Relaxed structures: VSnS3Se

In VSnS3Se, every V atom was replaced by Ti, Zr, Nb or Ta. Each began in the structure of VSnS3Se, and the atoms and the lattice relaxed within its symmetry.

ZrSnS3Se (P3m1), relaxed in PBE+D3(BJ) (GPAW):
{"group": "P3m1", "cell": {"a": 3.675, "c": 11.751}, "sites": [["S", "1a", 0, 0, 0.7511], ["S", "1b", "1/3", "2/3", 0.5005], ["S", "1b", "1/3", "2/3", 0.9975], ["Se", "1c", "2/3", "1/3", 0.2576], ["Sn", "1c", "2/3", "1/3", 0.626], ["Zr", "1a", 0, 0, 0.1174]]}

NbSnS3Se (P3m1), relaxed in PBE+D3(BJ) (GPAW):
{"group": "P3m1", "cell": {"a": 3.529, "c": 11.828}, "sites": [["Nb", "1a", 0, 0, 0.1165], ["S", "1a", 0, 0, 0.7561], ["S", "1b", "1/3", "2/3", 0.4985], ["S", "1b", "1/3", "2/3", 0.9949], ["Se", "1c", "2/3", "1/3", 0.2561], ["Sn", "1c", "2/3", "1/3", 0.6278]]}

TaSnS3Se (P3m1), relaxed in PBE+D3(BJ) (GPAW):
{"group": "P3m1", "cell": {"a": 3.532, "c": 11.871}, "sites": [["S", "1a", 0, 0, 0.7556], ["S", "1b", "1/3", "2/3", 0.4991], ["S", "1b", "1/3", "2/3", 0.9957], ["Se", "1c", "2/3", "1/3", 0.2551], ["Sn", "1c", "2/3", "1/3", 0.6278], ["Ta", "1a", 0, 0, 0.1166]]}

ZrSnS3Se (P3m1), held on the lattice of VSnS3Se, relaxed in PBE+D3(BJ) (GPAW):
{"group": "P3m1", "cell": {"a": 3.503, "c": 11.665}, "sites": [["S", "1a", 0, 0, 0.7566], ["S", "1b", "1/3", "2/3", 0.4951], ["S", "1b", "1/3", "2/3", 0.9899], ["Se", "1c", "2/3", "1/3", 0.2644], ["Sn", "1c", "2/3", "1/3", 0.6262], ["Zr", "1a", 0, 0, 0.1177]]}
